Relaxed structures: TiRh5

In TiRh5, every Ti atom was replaced by Mn, Zr or Hf. Each began in the structure of TiRh5, and the atoms and the lattice relaxed within its symmetry.

TiRh5 (Cmmm), relaxed in PBEsol (VASP):
{"group": "Cmmm", "cell": {"a": 3.783, "b": 11.44, "c": 3.79}, "sites": [["Rh", "2c", 0, 0.5, 0.5], ["Rh", "4i", 0, 0.3354, 0], ["Rh", "4j", 0, 0.1674, 0.5], ["Ti", "2a", 0, 0, 0]]}

MnRh5 (Cmmm), spin-polarized, relaxed in PBEsol (VASP):
{"group": "Cmmm", "cell": {"a": 3.757, "b": 11.248, "c": 3.759}, "sites": [["Mn", "2a", 0, 0, 0], ["Rh", "2c", 0, 0.5, 0.5], ["Rh", "4i", 0, 0.3355, 0], ["Rh", "4j", 0, 0.165, 0.5]]}

ZrRh5 (Cmmm), relaxed in PBEsol (VASP):
{"group": "Cmmm", "cell": {"a": 3.855, "b": 11.708, "c": 3.852}, "sites": [["Rh", "2c", 0, 0.5, 0.5], ["Rh", "4i", 0, 0.3315, 0], ["Rh", "4j", 0, 0.1722, 0.5], ["Zr", "2a", 0, 0, 0]]}

HfRh5 (Cmmm), relaxed in PBEsol (VASP):
{"group": "Cmmm", "cell": {"a": 3.844, "b": 11.673, "c": 3.841}, "sites": [["Hf", "2a", 0, 0, 0], ["Rh", "2c", 0, 0.5, 0.5], ["Rh", "4i", 0, 0.3319, 0], ["Rh", "4j", 0, 0.1713, 0.5]]}

HfRh5 (Cmmm), held on the lattice of TiRh5, relaxed in r2SCAN (VASP):
{"group": "Cmmm", "cell": {"a": 3.806, "b": 11.516, "c": 3.822}, "sites": [["Hf", "2a", 0, 0, 0], ["Rh", "2c", 0, 0.5, 0.5], ["Rh", "4i", 0, 0.3324, 0], ["Rh", "4j", 0, 0.1707, 0.5]]}

HfRh5 (Cmmm), held on the lattice of TiRh5, relaxed in PBEsol (VASP):
{"group": "Cmmm", "cell": {"a": 3.783, "b": 11.44, "c": 3.79}, "sites": [["Hf", "2a", 0, 0, 0], ["Rh", "2c", 0, 0.5, 0.5], ["Rh", "4i", 0, 0.3318, 0], ["Rh", "4j", 0, 0.1707, 0.5]]}
